Relaxed structures from a DFT study of interstitial Ru in HfO2 (P21/c)

They can include metastable forms and reference structures, such as a clean host or a free molecule. Learned potentials proposed many of the starting structures, and made any amorphous part.

A periodic cell (Hf48O96Ru, charge +5, atomic moments summing to 1 μB), relaxed in r2SCAN:
145
Lattice="-4.249 10.3634 -5.2171 -4.249 -10.3634 -5.2171 -6.8419 0 10.4537" pbc="T T T"
Hf -7.941 0.302 -8.712
O -8.714 -1.312 -7.739
O -6.856 -4.267 -7.044
O -6.896 0.878 -7.047
Hf -10.356 -0.212 -6.663
Hf -8.022 -2.783 -6.282
Hf -8.049 2.447 -6.249
O -6.311 -1.686 -6.078
O -6.312 3.479 -6.019
O -4.572 -9.044 -5.269
O -4.497 -3.915 -5.332
O -9.597 1.252 -5.284
O -4.492 1.272 -5.312
O -4.458 6.522 -5.314
O -9.128 -1.252 -5.137
O -7.292 -3.437 -4.419
O -7.26 1.751 -4.415
O -7.323 6.93 -4.366
Hf -10.676 -2.447 -4.173
Hf -5.665 -7.506 -4.132
Hf -5.552 -2.384 -4.139
Hf -5.545 2.846 -4.118
Hf -5.681 7.934 -4.079
Hf -8.369 0.212 -3.758
Hf -8.475 -4.968 -3.694
Hf -3.369 -4.945 -3.668
Hf -3.355 0.23 -3.681
Hf -8.489 5.374 -3.67
Hf -3.342 5.43 -3.698
O -6.677 -0.838 -3.457
O -6.756 -6.008 -3.409
O -11.829 -0.878 -3.374
O -6.746 4.329 -3.415
O -10.043 -3.872 -2.708
O -4.913 -3.826 -2.706
O -10.011 1.312 -2.681
O -4.915 1.357 -2.708
O -4.925 6.528 -2.705
O -5.08 -8.942 -2.626
O -9.397 -1.421 -2.578
O -4.433 -6.491 -2.496
O -4.395 -1.325 -2.484
O -9.55 3.835 -2.499
O -4.419 3.88 -2.499
O -7.719 -4.356 -1.795
O -2.593 -4.278 -1.787
O -7.736 0.828 -1.814
O -2.6 0.892 -1.797
O -7.73 6.034 -1.789
Hf -10.785 -0.301 -1.709
O -12.903 0.791 -1.667
Hf -6 -5.396 -1.51
Hf -5.983 -0.219 -1.52
Hf -5.986 4.99 -1.534
Hf -8.811 -2.857 -1.073
Hf -3.777 -2.78 -1.084
Hf -8.794 2.43 -1.125
Hf -3.817 2.388 -1.082
Hf -8.931 7.517 -1.087
O -12.246 -1.678 -0.853
O -7.184 -6.926 -0.785
O -7.127 -1.753 -0.814
O -7.152 3.434 -0.839
O -2.099 3.496 -0.806
O -7.216 8.612 -0.79
O -1.909 -1.713 -0.74
O -10.454 -3.946 -0.096
O -5.318 -3.923 -0.111
O -5.393 1.252 -0.107
O -10.473 6.389 -0.091
O -5.351 6.444 -0.109
Ru -12.784 0 0.018
O -10.914 0.992 0.016
O -9.979 -6.448 0.127
O -4.875 -6.444 0.122
O -9.904 -1.32 0.065
O -4.833 -1.252 0.12
O -10.018 3.841 0.109
O -4.908 3.923 0.123
O -8.127 -3.496 0.819
O -13.214 -3.393 0.801
O -8.318 1.713 0.753
O -3.099 1.752 0.826
O -8.163 6.884 0.814
O -8.165 -8.677 0.874
O -13.321 1.678 0.887
Hf -6.453 -7.58 1.078
Hf -11.406 -2.538 1.098
Hf -6.409 -2.388 1.094
Hf -6.449 2.781 1.097
Hf -11.53 2.853 1.166
Hf -9.284 -5.004 1.54
Hf -4.244 0.219 1.533
Hf -9.328 5.382 1.528
Hf -9.333 0.157 1.581
O -12.665 -0.792 1.701
O -7.619 -6.096 1.84
O -7.626 -0.892 1.809
O -2.49 -0.827 1.827
O -12.751 4.291 1.838
O -7.633 4.278 1.8
O -10.863 -3.872 2.518
O -5.808 -3.881 2.511
O -5.832 1.326 2.497
O -10.904 6.505 2.515
O -10.926 1.347 2.552
O -10.454 -6.492 2.731
O -10.471 -1.352 2.719
O -5.312 -1.357 2.72
O -5.313 3.825 2.719
O -10.414 3.859 2.734
O -10.391 9.017 2.698
O -8.609 0.849 3.424
O -8.566 6.072 3.411
O -8.594 -4.355 3.451
O -3.55 0.838 3.47
Hf -12.033 -5.359 3.71
Hf -6.885 -5.43 3.711
Hf -6.871 -0.23 3.694
Hf -6.857 4.945 3.681
Hf -11.989 4.981 3.721
Hf -11.948 -0.165 3.78
Hf -9.788 7.51 4.084
Hf -9.912 -7.826 4.152
Hf -9.746 -2.822 4.17
Hf -9.754 2.386 4.156
Hf -4.674 2.385 4.153
O -8.103 -6.972 4.448
O -8.046 -1.737 4.425
O -8.039 3.454 4.415
O -6.229 1.237 5.125
O -10.405 9.37 5.236
O -10.864 -6.417 5.346
O -5.734 -1.272 5.325
O -10.839 -1.236 5.341
O -10.844 3.975 5.34
O -9.023 1.737 6.042
O -9.03 -3.454 6.051
Hf -7.315 -2.386 6.31
Hf -7.322 2.821 6.296
Hf -5.121 0.165 6.686
O -8.46 -0.849 7.043
O -8.475 4.354 7.017
O -6.597 1.352 7.747
Hf -7.735 -0.158 8.886

A periodic cell (Hf24O48Ru, charge +2), relaxed in r2SCAN:
73
Lattice="5.9776 -5.1817 -5.2301 5.9776 5.1817 -5.2301 3.3847 0 10.4407" pbc="T T T"
O 8.506 0.858 -7.018
Hf 10.174 -0.18 -6.772
Hf 7.305 2.409 -6.358
Hf 7.32 -2.791 -6.345
O 9.057 -1.734 -6.055
O 10.921 1.268 -5.37
O 6.267 3.945 -5.174
O 6.232 -1.241 -5.145
O 11.304 -1.241 -5.129
O 8.124 1.708 -4.499
O 8.018 -3.411 -4.42
Hf 9.713 -2.345 -4.113
Hf 6.842 0.178 -3.714
Hf 12.063 0.201 -3.736
O 8.575 -0.824 -3.413
O 5.342 -3.89 -2.747
O 5.252 1.318 -2.706
O 10.109 1.517 -2.677
O 5.807 -1.357 -2.563
Ru 8.123 2.603 -2.637
O 6.111 3.706 -2.586
O 10.907 -1.26 -2.526
O 7.67 -4.329 -1.856
O 12.627 0.872 -1.868
O 2.486 0.857 -1.816
O 7.542 0.83 -1.732
Hf 4.23 -0.191 -1.594
Hf 14.451 -0.18 -1.564
Hf 9.37 -0.211 -1.506
Hf 6.533 -2.806 -1.157
O 3.1 -1.745 -0.899
O 8.228 -1.741 -0.85
Hf 6.267 2.364 -0.9
O 8.125 3.499 -0.777
O 9.981 1.264 -0.093
O 5.478 -1.199 0.01
O 4.789 1.227 -0.048
O 10.518 -1.237 0.096
O 7.192 -3.418 0.783
O 12.302 1.732 0.786
Hf 4 -2.336 0.861
O 7.168 1.775 0.861
Hf 8.927 -2.359 1.075
Hf 8.946 2.796 1.088
Hf 0.899 0.241 1.464
Hf 11.163 0.208 1.506
Hf 6.037 0.22 1.556
O 2.724 -0.803 1.693
O 7.749 4.354 1.741
O 7.782 -0.826 1.775
O 12.977 -0.844 1.801
O 9.544 -3.83 2.473
O 9.605 1.344 2.492
O 4.462 1.389 2.524
O 5.017 -1.289 2.667
O 10.087 -1.322 2.699
O 10.027 3.865 2.681
O 6.779 0.877 3.435
Hf 8.493 -0.21 3.678
Hf 3.428 -0.146 3.674
Hf 5.572 -2.752 4.14
Hf 5.608 2.407 4.129
O 7.322 -1.738 4.379
O 7.33 3.48 4.38
O 9.114 -3.916 5.073
O 4.037 1.27 5.105
O 9.154 1.279 5.105
O 4.498 -1.25 5.294
O 6.331 1.766 6.022
Hf 8.046 -2.377 6.273
Hf 8.083 2.78 6.26
Hf 5.16 0.241 6.724
O 6.874 -0.848 6.966

A periodic cell (Hf24O48Ru, charge +3, atomic moments summing to 1 μB), relaxed in r2SCAN:
73
Lattice="5.9776 -5.1817 -5.2301 5.9776 5.1817 -5.2301 3.3847 0 10.4407" pbc="T T T"
O 8.567 0.95 -7.119
Hf 10.308 -0.181 -7.021
Hf 7.335 2.388 -6.38
Hf 7.312 -2.769 -6.32
O 8.963 -1.441 -5.901
O 10.807 1.364 -5.517
O 6.225 -1.255 -5.095
O 11.22 -1.124 -5.065
O 6.27 3.916 -5.132
Ru 9.54 0.11 -4.577
O 8.131 -3.515 -4.501
O 8.147 1.573 -4.427
Hf 9.835 -2.555 -4.11
Hf 6.745 0.18 -3.66
Hf 12.178 0.205 -3.656
O 8.485 -1.032 -3.333
O 10.315 1.188 -2.988
O 5.389 -3.854 -2.818
O 5.301 1.326 -2.74
O 10.879 -1.374 -2.49
O 5.781 -1.331 -2.487
O 5.855 3.81 -2.544
O 7.674 -4.274 -1.858
O 7.651 0.872 -1.849
O 12.73 0.888 -1.82
O 2.568 0.994 -1.849
Hf 9.365 -0.256 -1.46
Hf 4.202 -0.188 -1.528
Hf 14.516 -0.22 -1.51
Hf 6.51 -2.792 -1.127
Hf 6.523 2.339 -1.127
O 8.164 -1.694 -0.778
O 8.148 3.508 -0.776
O 3.006 -1.641 -0.745
O 10.032 1.27 -0.188
O 4.91 1.319 -0.137
O 10.486 -1.261 0.116
O 5.383 -1.199 0.104
O 7.198 -3.464 0.76
O 7.229 1.716 0.764
O 12.34 1.712 0.784
Hf 8.949 -2.388 1.091
Hf 3.856 -2.229 1.069
Hf 8.957 2.801 1.064
Hf 0.961 0.213 1.474
Hf 6.111 0.21 1.521
Hf 11.132 0.218 1.486
O 12.834 -0.925 1.747
O 2.628 -0.891 1.842
O 7.765 -0.904 1.824
O 7.79 4.272 1.842
O 9.571 -3.848 2.486
O 4.502 1.254 2.501
O 9.589 1.332 2.458
O 4.95 -1.408 2.723
O 10.083 -1.315 2.721
O 10.085 3.854 2.714
O 6.82 0.887 3.384
Hf 3.385 -0.218 3.718
Hf 8.516 -0.203 3.685
Hf 5.625 2.357 4.132
Hf 5.664 -2.75 4.189
O 7.322 -1.681 4.443
O 7.323 3.478 4.402
O 9.175 -3.904 5.067
O 4.032 1.263 5.104
O 9.191 1.272 5.091
O 4.527 -1.253 5.336
O 6.377 1.685 5.975
Hf 8.072 2.78 6.246
Hf 8.05 -2.363 6.308
Hf 5.174 0.241 6.738
O 6.864 -0.882 7.061

A periodic cell (Hf24O48Ru, charge +5, atomic moments summing to 0.9 μB), relaxed in r2SCAN:
73
Lattice="5.9776 -5.1817 -5.2301 5.9776 5.1817 -5.2301 3.3847 0 10.4407" pbc="T T T"
O 8.541 0.907 -6.963
Hf 10.413 -0.209 -6.832
O 8.994 -1.682 -6.062
Ru 7.76 -0.243 -5.6
O 10.835 1.218 -5.378
O 11.297 -1.306 -5.145
O 6.17 3.805 -5.115
O 6.325 -1.437 -4.962
O 8.079 1.477 -4.557
O 8.092 -3.563 -4.496
Hf 9.812 2.762 -4.161
Hf 9.791 -2.503 -4.134
O 8.49 -0.818 -3.789
Hf 11.922 0.18 -3.721
Hf 6.632 0.196 -3.388
O 5.314 -3.877 -2.756
O 10.345 1.295 -2.743
O 5.189 1.39 -2.676
O 10.747 -1.356 -2.52
O 5.831 3.827 -2.526
O 5.693 -1.347 -2.438
O 7.611 -4.354 -1.872
O 12.662 0.877 -1.855
O 2.468 0.842 -1.847
O 7.607 0.858 -1.791
Hf 14.32 -0.23 -1.562
Hf 4.122 -0.244 -1.472
Hf 9.363 -0.164 -1.474
Hf 6.43 -2.851 -1.142
O 8.149 -1.751 -0.968
Hf 6.435 2.395 -1.036
O 2.977 -1.738 -0.778
O 8.138 3.45 -0.8
O 4.838 1.236 -0.101
O 9.979 1.24 -0.127
O 5.335 -1.3 0.111
O 10.424 -1.277 0.179
O 7.126 -3.515 0.724
O 7.179 1.682 0.791
O 12.262 1.69 0.824
Hf 8.8 -2.495 0.913
Hf 8.864 2.826 1.073
Hf 0.937 0.141 1.5
Hf 5.997 0.176 1.474
Hf 11.07 0.222 1.48
O 2.586 -1.011 1.799
O 7.84 -0.904 1.772
O 12.819 -0.852 1.831
O 7.638 4.281 1.804
O 9.538 -3.709 2.445
O 4.442 1.273 2.473
O 9.6 1.399 2.478
O 4.95 -1.373 2.699
O 9.969 3.95 2.695
O 10.275 -1.056 3.157
O 6.723 0.884 3.36
Hf 8.303 -0.228 3.629
Hf 3.345 -0.272 3.667
Hf 10.601 -3.005 4.114
Hf 5.543 -2.797 4.124
Hf 5.522 2.351 4.112
Hf 10.595 2.546 4.064
O 7.32 -1.761 4.44
O 7.232 3.454 4.425
O 9.093 -4.024 5.09
O 9.331 0.985 5.053
O 3.982 1.227 5.06
O 4.484 -1.282 5.319
O 6.323 1.671 5.962
Hf 7.946 -2.431 6.327
Hf 7.919 2.857 6.327
Hf 5.125 0.202 6.695
O 6.832 -0.896 7.033

A periodic cell (Hf24O48Ru, charge +1, atomic moments summing to 1 μB), relaxed in r2SCAN:
73
Lattice="5.9776 -5.1817 -5.2301 5.9776 5.1817 -5.2301 3.3847 0 10.4407" pbc="T T T"
O 8.594 0.94 -7.105
Hf 10.411 -0.2 -6.928
Hf 7.278 -2.831 -6.341
Hf 7.277 2.403 -6.3
O 9.095 -1.774 -6.126
O 10.881 1.267 -5.372
O 11.408 -1.27 -5.171
Ru 8.552 0.014 -5.231
O 6.232 3.935 -5.157
O 6.196 -1.272 -5.095
O 8.077 -3.436 -4.456
O 7.984 1.793 -4.329
Hf 9.817 -2.405 -4.168
Hf 9.81 2.832 -4.125
Hf 12 0.21 -3.728
Hf 6.68 0.194 -3.551
O 8.502 -0.933 -3.37
O 5.372 -3.846 -2.783
O 10.395 1.324 -2.749
O 5.216 1.367 -2.666
O 5.896 3.808 -2.578
O 5.738 -1.339 -2.459
O 10.891 -1.322 -2.545
O 7.616 -4.334 -1.819
O 2.465 0.84 -1.789
O 7.581 0.83 -1.77
O 12.717 0.861 -1.834
Hf 14.441 -0.215 -1.563
Hf 4.17 -0.221 -1.479
Hf 9.345 -0.208 -1.522
Hf 6.484 -2.8 -1.083
Hf 6.462 2.379 -1.066
O 3.033 -1.744 -0.78
O 8.183 -1.729 -0.817
O 8.199 3.431 -0.832
O 4.876 1.247 -0.085
O 9.985 1.25 -0.12
O 5.369 -1.252 0.124
O 10.485 -1.253 0.093
O 7.19 -3.444 0.801
O 7.196 1.73 0.821
O 12.291 1.717 0.781
Hf 8.914 -2.375 1.078
Hf 8.92 2.806 1.079
Hf 0.965 0.221 1.467
Hf 6.032 0.214 1.532
Hf 11.126 0.206 1.494
O 12.887 -0.844 1.746
O 7.756 -0.863 1.8
O 2.673 -0.831 1.777
O 7.742 4.324 1.771
O 9.552 -3.842 2.475
O 4.455 1.341 2.499
O 9.583 1.319 2.515
O 4.944 -1.342 2.725
O 10.076 -1.326 2.724
O 10.04 3.839 2.703
O 6.754 0.857 3.426
Hf 3.369 -0.214 3.703
Hf 8.471 -0.213 3.699
Hf 5.579 -2.811 4.122
Hf 5.576 2.373 4.123
O 7.299 -1.738 4.4
O 7.298 3.451 4.38
O 9.128 -3.931 5.075
O 4.005 1.256 5.099
O 9.067 1.266 5.138
O 4.511 -1.258 5.333
O 6.3 1.741 6.027
Hf 8.007 -2.385 6.283
Hf 8.037 2.799 6.263
Hf 5.148 0.212 6.729
O 6.873 -0.857 7.025

A periodic cell (Hf24O48Ru, charge +6), relaxed in HSE06:
73
Lattice="5.9776 -5.1817 -5.2301 5.9776 5.1817 -5.2301 3.3847 0 10.4407" pbc="T T T"
O 8.4 0.83 -6.971
Hf 10.064 -0.276 -6.704
O 8.96 -1.869 -6.047
O 10.875 1.171 -5.309
O 6.718 4.252 -5.257
O 11.29 -1.374 -5.171
O 6.185 -1.178 -5.171
O 7.973 -3.554 -4.377
O 8.101 1.862 -4.434
Hf 9.944 2.602 -4.158
Hf 9.804 -2.368 -4.095
Hf 6.996 0.269 -3.777
Hf 12.024 0.135 -3.712
Hf 6.442 -4.85 -3.538
O 8.66 -0.837 -3.51
O 5.333 1.317 -2.679
O 10.457 1.284 -2.725
O 5.094 -3.767 -2.614
O 5.988 -1.421 -2.636
O 5.75 3.857 -2.572
O 10.938 -1.349 -2.513
O 7.592 -4.39 -1.92
O 7.609 0.827 -1.85
O 12.748 0.875 -1.851
Hf 4.64 -0.338 -1.713
Hf 14.44 -0.165 -1.599
O 2.338 0.727 -1.6
Hf 9.347 -0.228 -1.528
Hf 6.56 2.451 -1.165
Hf 6.529 -2.854 -1.053
O 3.11 -1.635 -0.873
O 8.203 3.458 -0.942
O 8.221 -1.779 -0.84
O 9.946 1.249 -0.139
O 5.467 -1.352 0.04
Ru 2.553 -0.003 -0.01
O 4.364 0.923 0.006
O 10.5 -1.256 0.099
O 7.012 1.718 0.694
O 7.244 -3.538 0.768
O 12.224 1.772 0.799
Hf 8.873 2.746 1.043
Hf 8.908 -2.364 1.069
Hf 11.099 0.22 1.488
O 2.766 -0.734 1.579
Hf 6.005 0.158 1.559
O 7.697 -0.882 1.81
O 12.837 -0.834 1.81
O 7.74 4.261 1.791
O 9.621 -3.842 2.513
O 4.42 1.343 2.535
O 9.508 1.342 2.472
O 4.846 -1.347 2.677
O 9.988 -1.291 2.684
O 10.048 3.831 2.655
O 6.727 0.914 3.398
Hf 3.422 -0.135 3.739
Hf 8.422 -0.142 3.671
Hf 5.56 -2.824 4.121
Hf 10.501 -2.609 4.118
Hf 5.595 2.429 4.147
Hf 10.641 2.36 4.055
O 7.224 -1.65 4.421
O 7.456 3.456 4.496
O 9.001 -3.838 5.149
O 4.042 1.256 5.116
O 9.155 1.366 5.13
O 4.448 -1.263 5.304
O 6.264 1.716 6.131
Hf 7.939 -2.335 6.242
Hf 7.907 2.723 6.354
Hf 5.068 0.128 6.681
O 6.876 -0.8 7.11

A periodic cell (Hf24O48Ru, charge +5, net moment 1 μB), relaxed in HSE06:
73
Lattice="5.9776 -5.1817 -5.2301 5.9776 5.1817 -5.2301 3.3847 0 10.4407" pbc="T T T"
O 8.411 0.844 -6.994
Hf 10.077 -0.262 -6.708
O 8.962 -1.829 -6.036
O 10.859 1.188 -5.308
O 6.67 4.219 -5.253
O 11.297 -1.358 -5.161
O 6.201 -1.195 -5.173
O 7.989 -3.539 -4.388
O 8.098 1.822 -4.445
Hf 9.805 -2.366 -4.1
Hf 9.916 2.635 -4.145
Hf 6.984 0.255 -3.773
Hf 12.019 0.151 -3.709
Hf 6.508 -4.889 -3.527
O 8.649 -0.851 -3.488
O 5.344 1.322 -2.7
O 10.448 1.292 -2.721
O 5.13 -3.782 -2.628
O 5.953 -1.406 -2.624
O 5.738 3.852 -2.551
O 10.938 -1.346 -2.512
O 7.592 -4.372 -1.876
O 7.61 0.832 -1.844
O 12.743 0.863 -1.838
Hf 4.575 -0.3 -1.724
O 2.429 0.772 -1.66
Hf 14.454 -0.168 -1.591
Hf 9.344 -0.228 -1.527
Hf 6.502 -2.838 -1.052
Hf 6.548 2.438 -1.15
O 3.094 -1.649 -0.863
O 8.194 3.452 -0.926
O 8.208 -1.77 -0.836
O 9.949 1.25 -0.135
O 5.441 -1.336 0.041
Ru 2.553 -0.004 -0.01
O 4.412 0.955 0.002
O 10.497 -1.258 0.095
O 7.022 1.724 0.711
O 7.22 -3.512 0.784
O 12.238 1.763 0.796
Hf 8.877 2.758 1.047
Hf 8.9 -2.365 1.067
Hf 11.101 0.221 1.487
O 2.676 -0.78 1.639
Hf 5.991 0.161 1.55
O 7.702 -0.87 1.797
O 12.836 -0.839 1.803
O 7.741 4.275 1.787
O 9.603 -3.84 2.506
O 4.421 1.347 2.539
O 9.508 1.339 2.471
O 4.865 -1.349 2.684
O 9.997 -1.299 2.68
O 10.046 3.828 2.651
O 6.727 0.9 3.403
Hf 8.426 -0.158 3.668
Hf 3.414 -0.148 3.724
Hf 5.567 -2.823 4.123
Hf 10.529 -2.642 4.104
Hf 5.59 2.417 4.143
Hf 10.641 2.358 4.06
O 7.248 -1.677 4.406
O 7.446 3.45 4.479
O 9.026 -3.853 5.149
O 4.037 1.253 5.116
O 9.148 1.351 5.12
O 4.453 -1.26 5.304
O 6.274 1.723 6.116
Hf 7.966 -2.351 6.241
Hf 7.92 2.736 6.339
Hf 5.076 0.141 6.696
O 6.876 -0.817 7.066

A periodic cell (Hf24O48Ru, charge +4, net moment 2 μB), relaxed in HSE06:
73
Lattice="5.9776 -5.1817 -5.2301 5.9776 5.1817 -5.2301 3.3847 0 10.4407" pbc="T T T"
O 8.422 0.845 -7.01
Hf 10.095 -0.252 -6.715
O 8.969 -1.793 -6.032
O 10.854 1.194 -5.308
O 11.3 -1.352 -5.155
O 6.206 -1.201 -5.173
O 6.659 4.195 -5.244
O 7.971 -3.493 -4.379
O 8.092 1.786 -4.449
Hf 9.786 -2.367 -4.106
Hf 9.885 2.662 -4.143
Hf 6.966 0.245 -3.766
Hf 12.01 0.159 -3.708
Hf 6.568 -4.896 -3.516
O 8.638 -0.852 -3.471
O 5.34 1.325 -2.706
O 10.439 1.298 -2.72
O 5.155 -3.788 -2.64
O 5.928 -1.4 -2.611
O 10.932 -1.346 -2.511
O 5.743 3.85 -2.545
O 7.58 -4.373 -1.818
O 7.606 0.833 -1.836
O 12.732 0.847 -1.827
Hf 4.515 -0.293 -1.735
O 2.437 0.801 -1.713
Hf 14.459 -0.169 -1.588
Hf 9.341 -0.227 -1.528
Hf 6.533 2.429 -1.14
Hf 6.483 -2.826 -1.046
O 3.112 -1.696 -0.872
O 8.187 3.439 -0.914
O 8.201 -1.768 -0.834
O 9.95 1.25 -0.132
O 5.432 -1.32 0.05
Ru 2.552 -0.004 -0.01
O 4.423 0.978 -0.007
O 10.495 -1.257 0.091
O 7.025 1.727 0.723
O 7.2 -3.486 0.808
O 12.244 1.761 0.793
Hf 8.88 2.766 1.049
Hf 8.898 -2.367 1.069
Hf 5.986 0.162 1.547
Hf 11.105 0.22 1.488
O 2.668 -0.809 1.692
O 7.714 -0.854 1.787
O 12.84 -0.84 1.795
O 7.739 4.283 1.78
O 9.582 -3.839 2.5
O 4.423 1.348 2.539
O 9.513 1.339 2.471
O 4.886 -1.35 2.69
O 10.007 -1.305 2.68
O 10.045 3.827 2.651
O 6.729 0.891 3.409
Hf 3.403 -0.161 3.713
Hf 8.435 -0.166 3.667
Hf 5.569 -2.822 4.121
Hf 10.56 -2.669 4.103
Hf 5.588 2.409 4.141
Hf 10.659 2.359 4.065
O 7.268 -1.703 4.382
O 7.442 3.448 4.466
O 9.036 -3.869 5.14
O 4.035 1.254 5.115
O 9.145 1.345 5.114
O 4.455 -1.261 5.304
O 6.281 1.736 6.104
Hf 7.985 -2.363 6.235
Hf 7.935 2.746 6.329
Hf 5.087 0.154 6.707
O 6.888 -0.815 7.008

A periodic cell (Hf24O48Ru, charge +3, net moment 1 μB), relaxed in HSE06:
73
Lattice="5.9776 -5.1817 -5.2301 5.9776 5.1817 -5.2301 3.3847 0 10.4407" pbc="T T T"
O 8.425 0.845 -7.022
Hf 10.106 -0.241 -6.715
O 8.974 -1.771 -6.023
O 10.845 1.21 -5.305
O 6.215 -1.217 -5.176
O 6.602 4.148 -5.229
O 11.308 -1.332 -5.142
O 8.087 1.763 -4.458
O 7.974 -3.468 -4.368
Hf 9.785 -2.369 -4.112
Hf 9.847 2.715 -4.148
Hf 6.954 0.234 -3.766
Hf 12.004 0.177 -3.706
Hf 6.626 -4.934 -3.512
O 8.635 -0.853 -3.459
O 5.352 1.331 -2.731
O 10.431 1.319 -2.727
O 5.179 -3.8 -2.643
O 5.903 -1.389 -2.608
O 10.928 -1.344 -2.51
O 5.73 3.844 -2.52
O 7.576 -4.356 -1.78
O 2.531 0.847 -1.787
O 7.606 0.839 -1.831
O 12.727 0.842 -1.821
Hf 4.456 -0.255 -1.739
Hf 14.468 -0.173 -1.576
Hf 9.337 -0.222 -1.53
Hf 6.509 2.41 -1.12
Hf 6.459 -2.807 -1.048
O 3.109 -1.721 -0.883
O 8.17 3.434 -0.889
O 8.194 -1.758 -0.83
O 9.953 1.252 -0.131
Ru 2.553 -0.003 -0.011
O 4.48 1.026 -0.022
O 5.418 -1.305 0.052
O 10.492 -1.259 0.091
O 7.04 1.73 0.744
O 7.189 -3.47 0.818
O 12.252 1.751 0.79
Hf 8.895 -2.369 1.069
Hf 8.877 2.773 1.053
Hf 5.978 0.166 1.536
Hf 11.107 0.215 1.489
O 2.574 -0.854 1.765
O 7.718 -0.85 1.78
O 12.839 -0.846 1.79
O 7.739 4.294 1.782
O 9.575 -3.849 2.5
O 4.418 1.344 2.54
O 9.517 1.337 2.47
O 10.05 3.831 2.65
O 4.893 -1.339 2.689
O 10.014 -1.327 2.687
O 6.728 0.881 3.408
Hf 3.382 -0.179 3.703
Hf 8.442 -0.184 3.666
Hf 5.572 -2.82 4.121
Hf 10.598 -2.723 4.107
Hf 5.59 2.401 4.137
Hf 10.661 2.362 4.072
O 7.279 -1.719 4.371
O 7.427 3.445 4.446
O 9.049 -3.884 5.138
O 4.034 1.251 5.116
O 9.138 1.325 5.102
O 4.456 -1.258 5.304
O 6.298 1.741 6.079
Hf 8.009 -2.382 6.237
Hf 7.959 2.765 6.31
Hf 5.107 0.172 6.716
O 6.891 -0.833 6.969

A periodic cell (Hf24O48Ru, charge +2), relaxed in HSE06:
73
Lattice="5.9776 -5.1817 -5.2301 5.9776 5.1817 -5.2301 3.3847 0 10.4407" pbc="T T T"
O 8.526 0.972 -7.185
Hf 10.23 -0.169 -6.984
Hf 7.307 2.36 -6.366
Hf 7.304 -2.783 -6.316
O 8.934 -1.451 -5.895
O 10.806 1.327 -5.512
O 6.19 -1.275 -5.101
O 6.239 3.899 -5.122
O 11.219 -1.184 -5.044
O 8.112 -3.548 -4.511
Ru 9.56 0.064 -4.535
O 8.132 1.55 -4.457
Hf 9.805 -2.538 -4.095
Hf 6.771 0.159 -3.666
Hf 12.118 0.176 -3.663
O 8.44 -1.091 -3.304
O 10.325 1.206 -2.95
O 5.358 -3.866 -2.824
O 5.293 1.306 -2.739
O 10.877 -1.405 -2.456
O 5.747 -1.348 -2.488
O 5.798 3.808 -2.529
O 7.65 -4.285 -1.863
O 2.548 0.975 -1.86
O 7.632 0.87 -1.848
O 12.717 0.854 -1.817
Hf 9.335 -0.288 -1.486
Hf 4.185 -0.21 -1.53
Hf 14.486 -0.237 -1.513
Hf 6.469 -2.814 -1.122
Hf 6.472 2.337 -1.117
O 8.126 -1.706 -0.754
O 8.114 3.492 -0.773
O 2.979 -1.655 -0.748
O 9.995 1.244 -0.185
O 4.878 1.285 -0.131
O 10.449 -1.287 0.115
O 5.352 -1.228 0.102
O 12.308 1.69 0.747
O 7.175 -3.493 0.768
O 7.192 1.7 0.769
Hf 8.912 -2.406 1.095
Hf 3.818 -2.278 1.064
Hf 8.92 2.783 1.065
Hf 0.929 0.197 1.479
Hf 6.068 0.189 1.52
Hf 11.094 0.21 1.469
O 12.797 -0.933 1.741
O 2.59 -0.928 1.85
O 7.731 -0.919 1.826
O 7.766 4.257 1.842
O 9.552 -3.866 2.492
O 4.471 1.242 2.51
O 9.542 1.312 2.461
O 4.918 -1.403 2.715
O 10.05 -1.332 2.719
O 10.059 3.834 2.716
O 6.783 0.861 3.388
Hf 3.357 -0.238 3.714
Hf 8.484 -0.223 3.689
Hf 5.617 -2.794 4.149
Hf 5.6 2.335 4.141
O 7.285 -1.711 4.423
O 7.307 3.446 4.406
O 9.153 -3.921 5.066
O 4.005 1.238 5.112
O 9.16 1.25 5.094
O 4.495 -1.28 5.326
O 6.349 1.667 5.987
Hf 8.015 -2.383 6.293
Hf 8.044 2.768 6.264
Hf 5.142 0.213 6.74
O 6.833 -0.905 7.054
